Relaxed structures: PdAuAg

In PdAuAg, every Ag atom was replaced by Mg, Cu or Zn. Each began in the structure of PdAuAg, and the atoms and the lattice relaxed within its symmetry.

PdAuAg (I4mm), relaxed in PBEsol (our DFT code):
{"group": "I4mm", "cell": {"a": 2.824, "c": 12.007}, "sites": [["Ag", "2a", 0, 0, 0.6637], ["Au", "2a", 0, 0, 0.3363], ["Pd", "2a", 0, 0, 0.0004]]}

PdAuAg (I4mm), relaxed in optB88-vdW (VASP):
{"group": "I4mm", "cell": {"a": 2.884, "c": 12.146}, "sites": [["Ag", "2a", 0, 0, 0.6634], ["Au", "2a", 0, 0, 0.3364], ["Pd", "2a", 0, 0, 0.0005]]}

PdAuAg (I4mm), relaxed in SOGGA11 (VASP):
{"group": "I4mm", "cell": {"a": 2.876, "c": 12.237}, "sites": [["Ag", "2a", 0, 0, 0.6645], ["Au", "2a", 0, 0, 0.3374], ["Pd", "2a", 0, 0, 0.9985]]}

PdAuAg (I4mm), relaxed in LAK (VASP):
{"group": "I4mm", "cell": {"a": 3.025, "c": 11.932}, "sites": [["Ag", "2a", 0, 0, 0.6637], ["Au", "2a", 0, 0, 0.3371], ["Pd", "2a", 0, 0, 0.9996]]}

PdAuMg (I4mm), unstable to distortion according to a learned potential, relaxed in PBEsol (our DFT code):
{"group": "I4mm", "cell": {"a": 3.257, "c": 9.122}, "sites": [["Au", "2a", 0, 0, 0.3305], ["Mg", "2a", 0, 0, 0.6625], ["Pd", "2a", 0, 0, 0.0075]]}

PdAuMg (I4mm), unstable to distortion according to a learned potential, relaxed in SOGGA11 (VASP):
{"group": "I4mm", "cell": {"a": 3.366, "c": 8.971}, "sites": [["Au", "2a", 0, 0, 0.3315], ["Mg", "2a", 0, 0, 0.6643], ["Pd", "2a", 0, 0, 0.0047]]}

PdAuMg (I4mm), unstable to distortion according to a learned potential, relaxed in LAK (VASP):
{"group": "I4mm", "cell": {"a": 3.299, "c": 9.617}, "sites": [["Au", "2a", 0, 0, 0.3256], ["Mg", "2a", 0, 0, 0.6622], ["Pd", "2a", 0, 0, 0.0126]]}

PdAuCu (I4mm), relaxed in PBEsol (our DFT code):
{"group": "I4mm", "cell": {"a": 2.846, "c": 10.573}, "sites": [["Au", "2a", 0, 0, 0.3254], ["Cu", "2a", 0, 0, 0.6635], ["Pd", "2a", 0, 0, 0.0115]]}

PdAuCu (I4mm), relaxed in SOGGA11 (VASP) (doubtful: it relaxed to a cell whose proportions differ from the given one's by over 8%):
{"group": "I4mm", "cell": {"a": 2.843, "c": 11.155}, "sites": [["Au", "2a", 0, 0, 0.327], ["Cu", "2a", 0, 0, 0.6644], ["Pd", "2a", 0, 0, 0.009]]}

PdAuCu (I4mm), relaxed in LAK (VASP) (doubtful: it relaxed to a cell whose proportions differ from the given one's by over 8%):
{"group": "I4mm", "cell": {"a": 3.055, "c": 10.203}, "sites": [["Au", "2a", 0, 0, 0.3229], ["Cu", "2a", 0, 0, 0.6643], ["Pd", "2a", 0, 0, 0.0132]]}

PdAuZn (I4mm), relaxed in PBEsol (our DFT code):
{"group": "I4mm", "cell": {"a": 2.91, "c": 10.529}, "sites": [["Au", "2a", 0, 0, 0.3263], ["Pd", "2a", 0, 0, 0.0132], ["Zn", "2a", 0, 0, 0.6609]]}

PdAuZn (I4mm), relaxed in optB88-vdW (VASP):
{"group": "I4mm", "cell": {"a": 2.973, "c": 10.645}, "sites": [["Au", "2a", 0, 0, 0.3265], ["Pd", "2a", 0, 0, 0.0138], ["Zn", "2a", 0, 0, 0.66]]}

PdAuZn (I4mm), relaxed in SOGGA11 (VASP):
{"group": "I4mm", "cell": {"a": 2.937, "c": 10.923}, "sites": [["Au", "2a", 0, 0, 0.3281], ["Pd", "2a", 0, 0, 0.0107], ["Zn", "2a", 0, 0, 0.6616]]}

PdAuZn (I4mm), relaxed in LAK (VASP):
{"group": "I4mm", "cell": {"a": 3.103, "c": 10.267}, "sites": [["Au", "2a", 0, 0, 0.3238], ["Pd", "2a", 0, 0, 0.0169], ["Zn", "2a", 0, 0, 0.6597]]}

PdAuCu (I4mm), held on the lattice of PdAuAg, relaxed in r2SCAN (our DFT code):
{"group": "I4mm", "cell": {"a": 2.859, "c": 12.087}, "sites": [["Au", "2a", 0, 0, 0.3264], ["Cu", "2a", 0, 0, 0.6622], ["Pd", "2a", 0, 0, 0.0118]]}

PdAuCu (I4mm), held on the lattice of PdAuAg, relaxed in PBEsol (our DFT code):
{"group": "I4mm", "cell": {"a": 2.824, "c": 12.007}, "sites": [["Au", "2a", 0, 0, 0.3277], ["Cu", "2a", 0, 0, 0.6625], ["Pd", "2a", 0, 0, 0.0102]]}

PdAuCu (I4mm), held on the lattice of PdAuAg, relaxed in SOGGA11 (VASP):
{"group": "I4mm", "cell": {"a": 2.876, "c": 12.237}, "sites": [["Au", "2a", 0, 0, 0.3273], ["Cu", "2a", 0, 0, 0.6636], ["Pd", "2a", 0, 0, 0.0095]]}

PdAuCu (I4mm), held on the lattice of PdAuAg, relaxed in LAK (VASP):
{"group": "I4mm", "cell": {"a": 3.026, "c": 11.931}, "sites": [["Au", "2a", 0, 0, 0.3238], ["Cu", "2a", 0, 0, 0.6627], ["Pd", "2a", 0, 0, 0.0139]]}
